Relaxed structures: WMo3S6Se2

One point defect at a time was put into WMo3S6Se2: S vacancy (site 3 of 6); S vacancy (site 4 of 6). The perfect cell has 36 atoms. Its lattice was held, and the atoms relaxed.

A neutral S vacancy (site 3 of 6) in WMo3S6Se2 (P3m1), 36-atom cell, relaxed in PBE+D3(BJ) (GPAW):
{"group": "P31m", "cell": {"a": 5.506, "c": 24.494}, "sites": [["Mo", "1a", 0, 0, 0.3719], ["Mo", "1a", 0, 0, 0.8734], ["Mo", "2b", "1/3", "2/3", 0.3722], ["Mo", "2b", "1/3", "2/3", 0.8733], ["Mo", "3c", 0, 0.3333, 0.1281], ["S", "1a", 0, 0, 0.1911], ["S", "1a", 0, 0, 0.6899], ["S", "2b", "1/3", "2/3", 0.1911], ["S", "2b", "1/3", "2/3", 0.5628], ["S", "2b", "1/3", "2/3", 0.6901], ["S", "3c", 0, 0.3332, 0.8098], ["S", "3c", 0, 0.3334, 0.9369], ["S", "3c", 0, 0.3336, 0.3091], ["Se", "1a", 0, 0, 0.0578], ["Se", "2b", "1/3", "2/3", 0.0578], ["Se", "3c", 0, 0.3325, 0.4424], ["W", "3c", 0, 0.3281, 0.6265]]}

A neutral S vacancy (site 4 of 6) in WMo3S6Se2 (P3m1), 36-atom cell, spin-polarized, relaxed in PBE+D3(BJ) (GPAW):
{"group": "P31m", "cell": {"a": 5.506, "c": 24.494}, "sites": [["Mo", "1a", 0, 0, 0.1281], ["Mo", "2b", "1/3", "2/3", 0.1279], ["Mo", "3c", 0, 0.6649, 0.8741], ["Mo", "3c", 0, 0.6667, 0.3708], ["S", "1a", 0, 0, 0.3079], ["S", "1a", 0, 0, 0.8132], ["S", "2b", "1/3", "2/3", 0.3079], ["S", "2b", "1/3", "2/3", 0.8103], ["S", "2b", "1/3", "2/3", 0.9377], ["S", "3c", 0, 0.6664, 0.1909], ["S", "3c", 0, 0.6665, 0.563], ["S", "3c", 0, 0.667, 0.691], ["Se", "1a", 0, 0, 0.4411], ["Se", "2b", "1/3", "2/3", 0.4411], ["Se", "3c", 0, 0.6673, 0.0576], ["W", "1a", 0, 0, 0.6269], ["W", "2b", "1/3", "2/3", 0.627]]}
